Computed properties of Ta2Nb3HfC6 (P3m1)

Ta2Nb3HfC6 was built from Ta2Nb3VC6 (P3m1; itself made from TaC by substitution) by replacing V by Hf.

We optimised the atoms and lattice with plane-wave r2SCAN in our DFT code, keeping the symmetry. For comparison we relaxed it with PBEsol (our DFT code).

Computing times, on virtual CPUs of a shared AMD EPYC server
Method | k-points | One run
r2SCAN (our DFT code) | 12×12×2 | 75 s on 1 CPU
PBEsol (our DFT code) | 12×12×2 | 40 s on 1 CPU
v2-sregTM (VASP) | 12×12×2 | not given
SCAN (VASP) | 12×12×2 | not given
HSE06 (our DFT code) | 11×11×2 | 50 s on 6 CPUs
HSEsol (our DFT code) | 11×11×2 | 49 s on 6 CPUs
One run is the wall time to compute the 12-atom cell from scratch, at fixed geometry with those k-points, plus any analysis of its bands, orbitals and charges, which differs between methods.

The formation energy's elemental references include diamond-cubic C. The resistivity is only the part that phonons cause in a perfect, ordered crystal, by the Boltzmann equation with harmonic phonons and no thermal expansion. In tests, half of 74 compounds measured 1.1 to 2 times r2SCAN's value, or 1.2 to 2.1 times PBEsol's, in part from their defects. A quarter measured more, carbides often several times as much, and a few about a third less than was computed. Spin-orbit coupling is left out, and can matter with Hf or Ta: in tests with Ta, W, Re, Ir and Pt, leaving it out put the resistivity 4 to 36% low. The mean over directions is the inverse of the mean conductivity, and is near a polycrystal's value.

Method | Formation energy (eV/atom) | Volume per atom (Å³) | Resistivity from phonons at 300 K (mean over directions), in μΩ cm | Bulk modulus (GPa)
r2SCAN | −0.795 | 11.39 | 31.6 | n/a
PBEsol | −0.723 | 11.17 | 23.9 | 316

It has no band gap in r2SCAN, and the states at the Fermi level are mainly Nb d, C p and Ta d. It has none in HSE06 or HSEsol either.

At 0 K, r2SCAN finds no imaginary vibration in a supercell of 600 atoms.

data_Ta2Nb3HfC6
_symmetry_space_group_name_H-M 'P3m1'
_symmetry_Int_Tables_number 156
_cell_length_a 3.182
_cell_length_b 3.182
_cell_length_c 15.586
_cell_angle_alpha 90
_cell_angle_beta 90
_cell_angle_gamma 120
loop_
_atom_site_label
_atom_site_fract_x
_atom_site_fract_y
_atom_site_fract_z
C1 0.6667 0.3333 0.0867
C2 0 0 0.2527
C3 0.3333 0.6667 0.4177
C4 0.6667 0.3333 0.5844
C5 0 0 0.7474
C6 0.3333 0.6667 0.9113
Hf1 0 0 0.9998
Nb1 0.3333 0.6667 0.1698
Nb2 0.6667 0.3333 0.3346
Nb3 0 0 0.5003
Ta1 0.3333 0.6667 0.6654
Ta2 0.6667 0.3333 0.8298